Tetragonal RbCO from first principles

This crystal was built from CsCO (I4/mmm) by replacing Cs by Rb.

Method
Structure relaxed by HSE06 in the program VASP. Also run on that structure: RPA@r2SCAN (VASP). Relaxed separately: r2SCAN (VASP).

Computing times, on virtual CPUs of a shared AMD EPYC server
Method | k-points | One run
HSE06 (VASP) | 4×4×4 | not given
r2SCAN (VASP) | 7×7×7 | not given
r2SCAN+D3(BJ) (GPAW) | 7×7×7 | 7.9 min on 2 CPUs
MN15-L (VASP) | 7×7×7 | not given
DD-r2SCANH (VASP) | 4×4×4 | not given
RPA@r2SCAN (VASP) | n/a | not given
One run is the wall time to compute the 6-atom cell from scratch, at fixed geometry with those k-points, plus any analysis of its bands, orbitals and charges, which differs between methods. One run of DD-r2SCANH (VASP) leaves out the run for its permittivity. Semilocal runs correct the energies, forces and stresses of HSE06 (VASP) for a coarse k-mesh, and a single run's time leaves them out. The RPA's time for a cell covers about twenty starts of its program, on the primitive cell and several k-meshes, which count as one run.

A machine-learned potential finds that this structure, once disturbed, distorts and gains at least 6 meV per atom. The formation energy's elemental references include diamond-cubic C. The RPA's numerical error is about 5 meV per atom in a crystal with a clear gap and 15 in one without, or at times three times that, so it doesn't resolve smaller differences. The HSE06 k-mesh is coarse, which can put its gap about 0.05 eV off.

Properties
Band gap (eV): HSE06 gives 3.41, r2SCAN gives 2.79
Formation energy (eV/atom): HSE06 gives −0.847, r2SCAN gives −0.965, RPA@r2SCAN gives −0.933
Volume per atom (Å³): HSE06 gives 18.93, r2SCAN gives 18.50
Harmonic-mean electron mass (m_e): r2SCAN gives 0.613

In HSE06 the gap is nearly direct; the conduction edge is mainly Rb s and O s. The machine-learned potential SevenNet-0 disagrees on the volume per atom, giving 22.78 Å³. The hybrid DD-r2SCANH in the program VASP disagrees on the band gap, giving 5.11 eV.

Stability
At 0 K, PBEsol in the program VASP finds it unstable against strain.

Structure
The crystal is tetragonal (I4/mmm). Its primitive cell in JSON:
{"lattice_angstrom": [[4.1621, 0.0, 0.0], [0.0, 4.1621, 0.0], [2.0811, -2.0811, 6.5564]], "species": ["C", "C", "O", "O", "Rb", "Rb"], "fractional": [[0.5468, 0.4532, 0.9064], [0.4532, 0.5468, 0.0936], [0.6458, 0.3542, 0.7085], [0.3542, 0.6458, 0.2915], [0.8594, 0.1406, 0.2812], [0.1406, 0.8594, 0.7188]]}